Crystal record: Mn2Al2SiGe (P4mm)

This crystal was built from MnAlGe (P4/nmm) by making a 1 + 1 superlattice of Ge and Si (001) planes.

How was it computed?
VASP relaxed the cell in PBEsol, with PBE PAW potentials (Al, Si, Mn_pv, Ge_d), a 500 eV cutoff, Gaussian smearing of 0.1 eV. That geometry also served for rSCAN (GPAW). A copy was also relaxed with the machine-learned potential SevenNet-0.

Computing times, on virtual CPUs of a shared Intel Xeon server
Method | k-points | One run
PBEsol (VASP) | 10×10×7 | not given
rSCAN (GPAW) | 10×10×7 | 3 min on 6 CPUs
SevenNet-0 | n/a | under 1 s on 1 CPU
One run is the wall time to compute the 6-atom cell from scratch, at fixed geometry with those k-points, plus any analysis of its bands, orbitals and charges, which differs between methods.

The formation energy's elemental references include antiferromagnetic fcc Mn. The density of states is a broadened average over interpolated bands, and can be 20% or more from the value at the Fermi level itself. Bulk Mn2Al2SiGe (1 + 1 superlattice) was computed with parallel spins. At its relaxed geometry under PBEsol, the lower of two antiparallel starts ends within 15 meV per magnetic atom, so the true order is left open.

Where are the atoms?
The crystal is tetragonal (P4mm). Its primitive cell in extended XYZ format, in Å:
6
Lattice="3.8183 0 0 0 3.8183 0 0 0 5.7659" pbc="T T T"
Al 0 1.909 4.042
Al 1.909 0 1.743
Mn 1.909 1.909 5.734
Mn 0 0 5.734
Si 1.909 0 4.262
Ge 0 1.909 1.55

What does the calculation predict?
Formation energy (eV/atom): PBEsol gives −0.294, SevenNet-0 gives −0.294
Spin moment per atom (μB): PBEsol gives 0.56, rSCAN gives 0.67
Volume per atom (Å³): PBEsol gives 14.01, SevenNet-0 gives 14.42
Bulk modulus (GPa): SevenNet-0 gives 118
Density of states within 0.4 eV of E_F (states/eV per atom): PBEsol gives 0.54, rSCAN gives 0.37

It has no band gap in PBEsol, and the states at the Fermi level are mainly Mn d.

What is known of its stability?
At 0 K, SevenNet-0 finds no imaginary vibration in a supercell of 48 atoms.